Tetragonal MgHgTe2 from first principles

The starting structure is a calculated one from the Alexandria database (agm002851045).

Our DFT code relaxed the cell in r2SCAN, with our DFT code's soft PAW datasets, plane waves to 500 eV, Gaussian smearing of 0.02 eV. A copy was also relaxed with the hybrid HSE06 (our DFT code), PBEsol (our DFT code) and r2SCAN+SOC (our DFT code).

Computing times, on virtual CPUs of a shared Intel Xeon server
Method | k-points | One run
r2SCAN (our DFT code) | 5×5×5 | 2.7 min on 1 CPU
r2SCAN (VASP) | 5×5×5 | not given
PBEsol (our DFT code) | 5×5×5 | 1.7 min on 1 CPU
r2SCAN+SOC (our DFT code) | 5×5×5 | 2.2 min on 4 CPUs
DD-RSH-CAM (VASP) | 3×3×3 | not given
HSE06 (our DFT code) | 3×3×3 | 2 min on 2 CPUs
One run is the wall time to compute the 8-atom cell from scratch, at fixed geometry with those k-points, plus any analysis of its bands, orbitals and charges, which differs between methods. One run of DD-RSH-CAM (VASP) leaves out the run for its permittivity. Semilocal runs correct the energies, forces and stresses of HSE06 (our DFT code) for a coarse k-mesh, and a single run's time leaves them out.

The HSE06 k-mesh is coarse, which can put its gap about 0.05 eV off.

data_MgHgTe2
_symmetry_space_group_name_H-M 'I-42d'
_symmetry_Int_Tables_number 122
_cell_length_a 6.502
_cell_length_b 6.502
_cell_length_c 13.096
_cell_angle_alpha 90
_cell_angle_beta 90
_cell_angle_gamma 90
loop_
_atom_site_label
_atom_site_fract_x
_atom_site_fract_y
_atom_site_fract_z
Mg1 0 0 0
Te1 0.25 0.2572 0.375
Hg1 0 0 0.5

Mg has 4 Te at 2.80 Å; Hg has 4 Te at 2.85 Å.

At 0 K, r2SCAN finds no imaginary vibration at the zone centre, though the machine-learned potential PET-OMAD-S finds a vibration that is very soft or unstable.

Property | r2SCAN | HSE06 | PBEsol | r2SCAN+SOC
Band gap (eV) | 1.24 | 1.58 | 0.78 | 1.01
Formation energy (eV/atom) | −0.616 | −0.652 | −0.473 | −0.626
Volume per atom (Å³) | 34.60 | 34.52 | 33.90 | 34.43
Bulk modulus (GPa) | n/a | 39 | 39 | n/a
Harmonic-mean electron mass (m_e) | 0.122 | 0.123 | 0.080 | n/a
Harmonic-mean hole mass (m_e) | 0.27 | 0.27 | 0.19 | n/a
Shear modulus (GPa) | n/a | 14 | 13 | n/a
Debye temperature from elasticity (K) | n/a | 161 | 151 | n/a
Highest TO phonon at Γ (cm⁻¹) | 255 | 254 | 253 | n/a

In r2SCAN the gap is direct; the valence edge is mainly Te p; the conduction edge is mainly Hg s and Te s.